Relaxed structures: Pb3HgS2Se2

In Pb3HgS2Se2, every Hg atom was replaced by Be or Zn. Each began in the structure of Pb3HgS2Se2, and the atoms and the lattice relaxed within its symmetry.

Pb3HgS2Se2 (R3m), unstable to distortion according to a learned potential, relaxed in PBEsol (VASP):
{"group": "R3m", "cell": {"a": 4.186, "c": 40.438}, "sites": [["Hg", "3a", 0, 0, 0.2513], ["Pb", "3a", 0, 0, 0.5016], ["Pb", "3a", 0, 0, 0.7515], ["Pb", "3a", 0, 0, 0.9947], ["S", "3a", 0, 0, 0.1269], ["S", "3a", 0, 0, 0.6203], ["Se", "3a", 0, 0, 0.3733], ["Se", "3a", 0, 0, 0.8804]]}

Pb3HgS2Se2 (R3m), unstable to distortion according to a learned potential, relaxed in r2SCAN (VASP):
{"group": "R3m", "cell": {"a": 4.236, "c": 41.06}, "sites": [["Hg", "3a", 0, 0, 0.2497], ["Pb", "3a", 0, 0, 0.5008], ["Pb", "3a", 0, 0, 0.7506], ["Pb", "3a", 0, 0, 0.994], ["S", "3a", 0, 0, 0.1279], ["S", "3a", 0, 0, 0.6216], ["Se", "3a", 0, 0, 0.3743], ["Se", "3a", 0, 0, 0.881]]}

Pb3BeS2Se2 (R3m), unstable to distortion according to a learned potential, relaxed in PBEsol (VASP):
{"group": "R3m", "cell": {"a": 3.963, "c": 41.867}, "sites": [["Be", "3a", 0, 0, 0.7551], ["Pb", "3a", 0, 0, 0.0108], ["Pb", "3a", 0, 0, 0.2509], ["Pb", "3a", 0, 0, 0.497], ["S", "3a", 0, 0, 0.383], ["S", "3a", 0, 0, 0.8686], ["Se", "3a", 0, 0, 0.1084], ["Se", "3a", 0, 0, 0.6262]]}

Pb3ZnS2Se2 (R3m), unstable to distortion according to a learned potential, relaxed in PBEsol (VASP):
{"group": "R3m", "cell": {"a": 4.083, "c": 40.47}, "sites": [["Pb", "3a", 0, 0, 0.008], ["Pb", "3a", 0, 0, 0.249], ["Pb", "3a", 0, 0, 0.4966], ["S", "3a", 0, 0, 0.3834], ["S", "3a", 0, 0, 0.8713], ["Se", "3a", 0, 0, 0.1143], ["Se", "3a", 0, 0, 0.6273], ["Zn", "3a", 0, 0, 0.7501]]}

Pb3ZnS2Se2 (R3m), unstable to distortion according to a learned potential, relaxed in r2SCAN (VASP):
{"group": "R3m", "cell": {"a": 4.118, "c": 42.348}, "sites": [["Pb", "3a", 0, 0, 0.01], ["Pb", "3a", 0, 0, 0.2517], ["Pb", "3a", 0, 0, 0.4992], ["S", "3a", 0, 0, 0.3794], ["S", "3a", 0, 0, 0.8685], ["Se", "3a", 0, 0, 0.1114], ["Se", "3a", 0, 0, 0.6245], ["Zn", "3a", 0, 0, 0.7553]]}
